Relaxed structures: Pt5Se9Te

A uniaxial stress strained Pt5Se9Te along [001]. Positive strain is tensile. Indices refer to the conventional cell of the ordered crystal (Cm). The atoms and the rest of the lattice relaxed, so that the only stress is the imposed one.

Pt5Se9Te (Cm), relaxed in rev-vdW-DF2 (VASP):
{"group": "Cm", "cell": {"a": 11.991, "b": 3.817, "c": 14.125, "beta": 102.65}, "sites": [["Pt", "2a", 0.0005, 0, 0.9967], ["Pt", "2a", 0.1012, 0.5, 0.797], ["Pt", "2a", 0.2015, 0, 0.6003], ["Pt", "2a", 0.3013, 0.5, 0.4031], ["Pt", "2a", 0.399, 0, 0.2048], ["Se", "2a", 0.031, 0, 0.6798], ["Se", "2a", 0.0652, 0.5, 0.1172], ["Se", "2a", 0.1312, 0.5, 0.4833], ["Se", "2a", 0.1714, 0, 0.9138], ["Se", "2a", 0.2304, 0, 0.2865], ["Se", "2a", 0.2716, 0.5, 0.7174], ["Se", "2a", 0.3713, 0, 0.52], ["Se", "2a", 0.4326, 0, 0.8787], ["Se", "2a", 0.4725, 0.5, 0.3235], ["Te", "2a", 0.3194, 0.5, 0.0779]]}

Pt5Se9Te (Cm), -1.2% uniaxial strain along [001], relaxed in r2SCAN+D3(BJ) (VASP):
{"group": "Cm", "cell": {"a": 12.343, "b": 3.783, "c": 13.865, "beta": 100.64}, "sites": [["Pt", "2a", 0.1021, 0.5, 0.7977], ["Pt", "2a", 0.202, 0, 0.6005], ["Pt", "2a", 0.3014, 0.5, 0.4032], ["Pt", "2a", 0.3977, 0, 0.2038], ["Pt", "2a", 0.5, 0.5, 0.9966], ["Se", "2a", 0.036, 0, 0.6814], ["Se", "2a", 0.0603, 0.5, 0.1161], ["Se", "2a", 0.1357, 0.5, 0.4845], ["Se", "2a", 0.1681, 0, 0.9137], ["Se", "2a", 0.2344, 0, 0.2878], ["Se", "2a", 0.2679, 0.5, 0.7166], ["Se", "2a", 0.3674, 0, 0.5192], ["Se", "2a", 0.4371, 0, 0.8794], ["Se", "2a", 0.4678, 0.5, 0.3218], ["Te", "2a", 0.3222, 0.5, 0.0779]]}

Pt5Se9Te (Cm), -1.2% uniaxial strain along [001], relaxed in rev-vdW-DF2 (VASP):
{"group": "Cm", "cell": {"a": 12.061, "b": 3.833, "c": 13.956, "beta": 102.75}, "sites": [["Pt", "2a", 0.0006, 0, 0.9969], ["Pt", "2a", 0.1011, 0.5, 0.7969], ["Pt", "2a", 0.2014, 0, 0.6002], ["Pt", "2a", 0.3012, 0.5, 0.403], ["Pt", "2a", 0.3991, 0, 0.2049], ["Se", "2a", 0.0312, 0, 0.679], ["Se", "2a", 0.0652, 0.5, 0.1181], ["Se", "2a", 0.1314, 0.5, 0.4825], ["Se", "2a", 0.1711, 0, 0.9145], ["Se", "2a", 0.2306, 0, 0.2857], ["Se", "2a", 0.2712, 0.5, 0.7181], ["Se", "2a", 0.3709, 0, 0.5207], ["Se", "2a", 0.4329, 0, 0.8781], ["Se", "2a", 0.4722, 0.5, 0.3243], ["Te", "2a", 0.3197, 0.5, 0.0772]]}

Pt5Se9Te (Cm), -2.4% uniaxial strain along [001], relaxed in r2SCAN+D3(BJ) (VASP):
{"group": "Cm", "cell": {"a": 12.436, "b": 3.797, "c": 13.695, "beta": 100.84}, "sites": [["Pt", "2a", 0, 0, 0.9967], ["Pt", "2a", 0.1019, 0.5, 0.7976], ["Pt", "2a", 0.2018, 0, 0.6005], ["Pt", "2a", 0.3014, 0.5, 0.4032], ["Pt", "2a", 0.3979, 0, 0.2039], ["Se", "2a", 0.0363, 0, 0.6803], ["Se", "2a", 0.0601, 0.5, 0.1171], ["Se", "2a", 0.1361, 0.5, 0.4834], ["Se", "2a", 0.1675, 0, 0.9146], ["Se", "2a", 0.2349, 0, 0.2868], ["Se", "2a", 0.2674, 0.5, 0.7175], ["Se", "2a", 0.3669, 0, 0.5202], ["Se", "2a", 0.4375, 0, 0.8784], ["Se", "2a", 0.4674, 0.5, 0.3229], ["Te", "2a", 0.3227, 0.5, 0.0769]]}

Pt5Se9Te (Cm), -2.4% uniaxial strain along [001], relaxed in rev-vdW-DF2 (VASP):
{"group": "Cm", "cell": {"a": 12.141, "b": 3.849, "c": 13.787, "beta": 102.81}, "sites": [["Pt", "2a", 0.0007, 0, 0.997], ["Pt", "2a", 0.1011, 0.5, 0.7968], ["Pt", "2a", 0.2014, 0, 0.6002], ["Pt", "2a", 0.3011, 0.5, 0.4029], ["Pt", "2a", 0.3992, 0, 0.205], ["Se", "2a", 0.0314, 0, 0.6782], ["Se", "2a", 0.0651, 0.5, 0.1189], ["Se", "2a", 0.1317, 0.5, 0.4818], ["Se", "2a", 0.1707, 0, 0.9151], ["Se", "2a", 0.2308, 0, 0.2849], ["Se", "2a", 0.2709, 0.5, 0.7188], ["Se", "2a", 0.3706, 0, 0.5214], ["Se", "2a", 0.4332, 0, 0.8774], ["Se", "2a", 0.4719, 0.5, 0.325], ["Te", "2a", 0.3201, 0.5, 0.0765]]}

Pt5Se9Te (Cm), -3.6% uniaxial strain along [001], relaxed in r2SCAN+D3(BJ) (VASP):
{"group": "Cm", "cell": {"a": 12.561, "b": 3.81, "c": 13.526, "beta": 100.95}, "sites": [["Pt", "2a", 0, 0, 0.9967], ["Pt", "2a", 0.1018, 0.5, 0.7975], ["Pt", "2a", 0.2018, 0, 0.6005], ["Pt", "2a", 0.3014, 0.5, 0.4032], ["Pt", "2a", 0.3981, 0, 0.204], ["Se", "2a", 0.0368, 0, 0.6793], ["Se", "2a", 0.0596, 0.5, 0.1181], ["Se", "2a", 0.1368, 0.5, 0.4824], ["Se", "2a", 0.1667, 0, 0.9155], ["Se", "2a", 0.2357, 0, 0.2859], ["Se", "2a", 0.2666, 0.5, 0.7184], ["Se", "2a", 0.3662, 0, 0.5212], ["Se", "2a", 0.4382, 0, 0.8775], ["Se", "2a", 0.4669, 0.5, 0.3239], ["Te", "2a", 0.3236, 0.5, 0.076]]}

Pt5Se9Te (Cm), -3.6% uniaxial strain along [001], relaxed in rev-vdW-DF2 (VASP):
{"group": "Cm", "cell": {"a": 12.235, "b": 3.864, "c": 13.617, "beta": 102.81}, "sites": [["Pt", "2a", 0.0007, 0, 0.997], ["Pt", "2a", 0.101, 0.5, 0.7968], ["Pt", "2a", 0.2014, 0, 0.6002], ["Pt", "2a", 0.3011, 0.5, 0.4029], ["Pt", "2a", 0.3993, 0, 0.205], ["Se", "2a", 0.0318, 0, 0.6775], ["Se", "2a", 0.0648, 0.5, 0.1198], ["Se", "2a", 0.1321, 0.5, 0.4811], ["Se", "2a", 0.1702, 0, 0.9157], ["Se", "2a", 0.2313, 0, 0.2842], ["Se", "2a", 0.2704, 0.5, 0.7194], ["Se", "2a", 0.3701, 0, 0.5221], ["Se", "2a", 0.4337, 0, 0.8767], ["Se", "2a", 0.4715, 0.5, 0.3258], ["Te", "2a", 0.3206, 0.5, 0.0758]]}

Pt5Se9Te (Cm), -3.6% uniaxial strain along [001], other dimensions held, relaxed in r2SCAN+D3(BJ) (VASP):
{"group": "Cm", "cell": {"a": 12.255, "b": 3.767, "c": 13.53, "beta": 99.93}, "sites": [["Pt", "2a", 0.0004, 0, 0.9967], ["Pt", "2a", 0.1019, 0.5, 0.7975], ["Pt", "2a", 0.2018, 0, 0.6004], ["Pt", "2a", 0.3013, 0.5, 0.4032], ["Pt", "2a", 0.3978, 0, 0.204], ["Se", "2a", 0.0333, 0, 0.6803], ["Se", "2a", 0.0628, 0.5, 0.1173], ["Se", "2a", 0.1331, 0.5, 0.4836], ["Se", "2a", 0.1705, 0, 0.9144], ["Se", "2a", 0.2317, 0, 0.287], ["Se", "2a", 0.2703, 0.5, 0.7173], ["Se", "2a", 0.3698, 0, 0.52], ["Se", "2a", 0.4349, 0, 0.8786], ["Se", "2a", 0.4702, 0.5, 0.3227], ["Te", "2a", 0.3201, 0.5, 0.077]]}

Pt5Se9Te (Cm), -3.6% uniaxial strain along [001], other dimensions held, relaxed in rev-vdW-DF2 (VASP):
{"group": "Cm", "cell": {"a": 11.97, "b": 3.817, "c": 13.617, "beta": 102.21}, "sites": [["Pt", "2a", 0.0011, 0, 0.997], ["Pt", "2a", 0.1009, 0.5, 0.7966], ["Pt", "2a", 0.2014, 0, 0.6002], ["Pt", "2a", 0.3009, 0.5, 0.4028], ["Pt", "2a", 0.3993, 0, 0.2053], ["Se", "2a", 0.0285, 0, 0.6777], ["Se", "2a", 0.0677, 0.5, 0.1195], ["Se", "2a", 0.1288, 0.5, 0.4816], ["Se", "2a", 0.1734, 0, 0.9151], ["Se", "2a", 0.2277, 0, 0.2846], ["Se", "2a", 0.2737, 0.5, 0.719], ["Se", "2a", 0.3733, 0, 0.5215], ["Se", "2a", 0.4306, 0, 0.8772], ["Se", "2a", 0.4747, 0.5, 0.3255], ["Te", "2a", 0.318, 0.5, 0.0764]]}
